Relaxed structures: MgCd5S3Se3

One point defect at a time was put into MgCd5S3Se3: Se-on-Cd antisite (site 4 of 5); Cd vacancy (site 5 of 5). The perfect cell has 36 atoms. Its lattice was held, and the atoms relaxed.

A neutral Se-on-Cd antisite (site 4 of 5) in MgCd5S3Se3 (P3m1), 36-atom cell, relaxed in PBE (VASP):
36
Lattice="6.405 3.6979 0 6.405 -3.6979 0 0 0 -20.8446" pbc="T T T"
Se 4.276 -2.462 -18.255
Se 2.162 1.239 -18.204
Se 6.418 1.215 -18.205
Cd 6.407 -3.694 -17.278
Cd 4.281 -0.018 -17.232
Cd 8.566 0.009 -17.233
S 6.368 -3.677 -14.702
S 4.236 0.017 -14.671
S 8.508 0.021 -14.672
Cd 4.24 -2.448 -13.878
Cd 8.498 -2.448 -13.889
Cd 6.37 1.26 -13.887
Se 8.448 -2.421 -11.205
Se 6.315 1.279 -11.203
Se 10.58 1.28 -11.201
Mg 4.177 0.048 -10.392
Mg 8.446 0.044 -10.391
Mg 12.712 0.049 -10.397
S 4.143 0.082 -7.928
S 8.399 0.05 -7.928
S 12.642 0.087 -7.944
Cd 8.374 -2.428 -7.182
Cd 6.281 1.339 -7.192
Cd 10.473 1.34 -7.043
Se 10.846 1.129 -4.47
Se 6.46 1.187 -4.463
Se 2.194 1.2 -4.45
Cd 4.28 -0.163 -3.494
Cd 8.68 0.076 -3.49
Se 7.121 3.279 -3.145
S 4.352 -0.017 -0.912
S 8.603 -0.047 -0.908
S 0.088 -0.037 -0.701
Cd 4.299 -2.471 -0.115
Cd 6.493 1.147 -0.035
Cd 2.265 1.215 -0.034

A neutral Cd vacancy (site 5 of 5) in MgCd5S3Se3 (P3m1), 36-atom cell, spin-polarized, relaxed in PBE (VASP):
{"group": "P31m", "cell": {"a": 7.396, "c": 20.845}, "sites": [["Cd", "1a", 0, 0, 0.0033], ["Cd", "1a", 0, 0, 0.6629], ["Cd", "2b", "1/3", "2/3", 0.0057], ["Cd", "2b", "1/3", "2/3", 0.341], ["Cd", "2b", "1/3", "2/3", 0.6638], ["Cd", "3c", 0, 0.6656, 0.8266], ["Cd", "3c", 0, 0.6836, 0.167], ["Mg", "3c", 0, 0.6663, 0.4941], ["S", "3c", 0, 0.6571, 0.3772], ["S", "3c", 0, 0.6668, 0.704], ["S", "3c", 0, 0.6684, 0.0425], ["Se", "1a", 0, 0, 0.2245], ["Se", "1a", 0, 0, 0.5351], ["Se", "1a", 0, 0, 0.874], ["Se", "2b", "1/3", "2/3", 0.2097], ["Se", "2b", "1/3", "2/3", 0.536], ["Se", "2b", "1/3", "2/3", 0.8756]]}
